Tetragonal Ce4IrRuFe2Si4 from first principles

Ce4IrRuFe2Si4 was modelled from Ce2RuFeSi2 (P-4m2; itself made from CeFeSi by substitution) by replacing 50% of the Ru by Ir in an ordered pattern.

VASP relaxed the cell in PBEsol, with PBE PAW potentials (Si, Fe, Ru_pv, Ce, Ir), a 500 eV cutoff, Gaussian smearing of 0.1 eV. A copy was also relaxed with the machine-learned potential SevenNet-l3i5.

Computing times, on virtual CPUs of a shared server
Method | k-points | One run
PBEsol (VASP) | 6×6×6 | 2.9 min on 16 CPUs
r2SCAN (VASP) | 6×6×6 | 12 min on 8 CPUs
SevenNet-l3i5 | n/a | under 1 s on 1 CPU
One run is the wall time to compute the 12-atom cell from scratch, at fixed geometry with those k-points, plus any analysis of its bands, orbitals and charges, which differs between methods.

Bulk Ce4IrRuFe2Si4 was computed with parallel spins. At its relaxed geometry under PBEsol, one antiparallel start ends within 15 meV per magnetic atom, so the true order is left open.

The crystal is tetragonal (I-42m). Its primitive cell in POSCAR format:
Ce4IrRuFe2Si4
1.0
-4.0519 4.0519 0
-4.0519 -4.0519 0
4.0519 0 6.7261
Si Fe Ir Ru Ce
4 2 1 1 4
Direct
0.6554 0.1554 0.8135
0.1581 0.6581 0.8135
0.8419 0.8446 0.1865
0.3446 0.3419 0.1865
0 0 0
0.5 0.5 0
0 0.5 0
0.5 0 0
0.4126 0.9126 0.322
0.9094 0.4094 0.322
0.0906 0.0874 0.678
0.5874 0.5906 0.678

Formation energy (eV/atom): PBEsol gives −0.702, SevenNet-l3i5 gives −0.706
Spin moment per atom (μB): PBEsol gives 0.16
Volume per atom (Å³): PBEsol gives 18.40, SevenNet-l3i5 gives 19.18
Bulk modulus (GPa): SevenNet-l3i5 gives 80

It has no band gap in PBEsol. PBEsol in the program GPAW has no result, as it didn't converge within the allowed steps.

At 0 K, SevenNet-l3i5 finds no imaginary vibration in a supercell of 48 atoms.